Orthorhombic Ba2IrCuIn4 from first principles

This crystal was built from Ba2IrCuAl4 (Amm2) by replacing Al by In.

VASP relaxed the cell in r2SCAN, with PBE PAW potentials (Cu, In_d, Ba_sv_GW, Ir), a 520 eV cutoff, Gaussian smearing of 0.1 eV. A copy was also relaxed with PBEsol (GPAW) and the machine-learned potential PET-MAD-S 1.6.

Computing times, on virtual CPUs of a shared AMD EPYC server
Method | k-points | One run
r2SCAN (VASP) | 5×9×9 | not given
r2SCAN (GPAW) | 5×9×9 | 11 min on 8 CPUs
PBEsol (GPAW) | 5×9×9 | 3.7 min on 8 CPUs
PET-MAD-S 1.6 | n/a | under 1 s on 1 CPU
One run is the wall time to compute the 8-atom cell from scratch, at fixed geometry with those k-points, plus any analysis of its bands, orbitals and charges, which differs between methods.

The density of states is a broadened average over interpolated bands, and can be 20% or more from the value at the Fermi level itself. The k-mesh alone can make changes of about 3% in the density of states, so its trend here is hardly resolved.

Orthorhombic, Amm2 (No. 38), with a = 7.929 Å, b = 4.493 Å, c = 12.018 Å
In 4c (0.194, 0, 0.7149), 4c (0.309, 0, 0.3754)
Cu 2b (1/2, 0, 0.8141)
Ba 2a (0, 0, 0.9958), 2b (1/2, 0, 0.0894)
Ir 2a (0, 0, 0.2636)

Property | Method and value
Formation energy (eV/atom) | r2SCAN gives −0.447, PBEsol gives −0.348, PET-MAD-S 1.6 gives −0.459
Volume per atom (Å³) | r2SCAN gives 26.76, PBEsol gives 25.58, PET-MAD-S 1.6 gives 26.50
Bulk modulus (GPa) | PET-MAD-S 1.6 gives 45
Density of states at E_F (states/eV per atom) | r2SCAN gives 0.50, PBEsol gives 0.53

It has no band gap in r2SCAN, and the states at the Fermi level are mainly In p and Ir d.

At 0 K, PET-MAD-S 1.6 finds no imaginary vibration in a supercell of 64 atoms.